YNiCuZn (R3m)

The starting structure is a calculated one from the Alexandria database (agm005211999).

Method
We optimised the atoms and lattice with plane-wave r2SCAN in our DFT code, keeping the symmetry. We then ran the hybrid HSE06 (our DFT code) on the result. For comparison we relaxed it with PBEsol (our DFT code) and the machine-learned potential PET-OMat-S.

Computing times, on virtual CPUs of a shared AMD EPYC server
Method | k-points | One run
r2SCAN (our DFT code) | 12×12×12 | 90 s on 1 CPU
r2SCAN (VASP) | 12×12×12 | not given
PBEsol (our DFT code) | 12×12×12 | 53 s on 1 CPU
rMS-RPBEl (VASP) | 12×12×12 | not given
r2SCAN (our DFT code, second run) | 12×12×12 | 50 s on 1 CPU
HSE06 (our DFT code) | 11×11×11 | 54 s on 8 CPUs
PET-OMat-S | n/a | under 1 s on 1 CPU
One run is the wall time to compute the 4-atom cell from scratch, at fixed geometry with those k-points, plus any analysis of its bands, orbitals and charges, which differs between methods.

The properties listed below are for a state with no moment on Ni. The Fermi velocity is from interpolated bands, which at times puts it 10 to 20% too low. HSE06 tends to make a metal's bands too wide and its moments too large, so a GGA is often nearer to measurement. The density of states is a broadened average over interpolated bands, and can be 20% or more from the value at the Fermi level itself.

Properties
Property | r2SCAN | HSE06 | PBEsol | PET-OMat-S
Formation energy (eV/atom) | −0.317 | n/a | −0.313 | −0.330
Volume per atom (Å³) | 16.86 | n/a | 16.43 | 17.08
Bulk modulus (GPa) | n/a | n/a | 94 | 80
Density of states at E_F (states/eV per atom) | 0.54 | 0.45 | 0.56 | n/a
Shear modulus (GPa) | n/a | n/a | 39 | 32
Debye temperature from elasticity (K) | n/a | n/a | 312 | 284
Highest phonon at Γ (cm⁻¹) | n/a | n/a | 248 | 232
Mean Fermi velocity (10⁵ m/s) | 5.4 | 6.5 | 5.2 | n/a

It has no band gap in r2SCAN. It has none in HSE06 either.

Stability
At 0 K, PBEsol finds no imaginary vibration at the zone centre.

Structure
The crystal is trigonal (R3m). Its primitive cell in fractional coordinates:
a, b, c = 5.113, 5.113, 5.113 Å; α, β, γ = 47.92°, 47.92°, 47.92°
Ni 0.7978 0.7978 0.7978
Cu 0.203 0.203 0.203
Zn 0.4917 0.4917 0.4917
Y 0.0001 0.0001 0.0001